Relaxed structures: Ga8P5As3

In Ga8P5As3, every Ga atom was replaced by Al or In. Each began in the structure of Ga8P5As3, and the atoms and the lattice relaxed within its symmetry.

Al8P5As3 (Pm), held on the lattice of Ga8P5As3, relaxed in PBE (VASP):
{"group": "Pm", "cell": {"a": 6.493, "b": 7.891, "c": 6.827, "beta": 90.0}, "sites": [["Al", "1a", 0.0084, 0, 0.6587], ["Al", "1a", 0.4951, 0, 0.3238], ["Al", "1b", 0.4957, 0.5, 0.3355], ["Al", "1b", 0.9951, 0.5, 0.6591], ["Al", "2c", 0.5091, 0.2565, 0.8374], ["Al", "2c", 0.9946, 0.2507, 0.174], ["As", "1a", 0.6275, 0, 0.6638], ["As", "2c", 0.1277, 0.2521, 0.8355], ["P", "1a", 0.1249, 0, 0.3285], ["P", "1b", 0.124, 0.5, 0.3327], ["P", "1b", 0.6264, 0.5, 0.6637], ["P", "2c", 0.624, 0.2525, 0.1702]]}
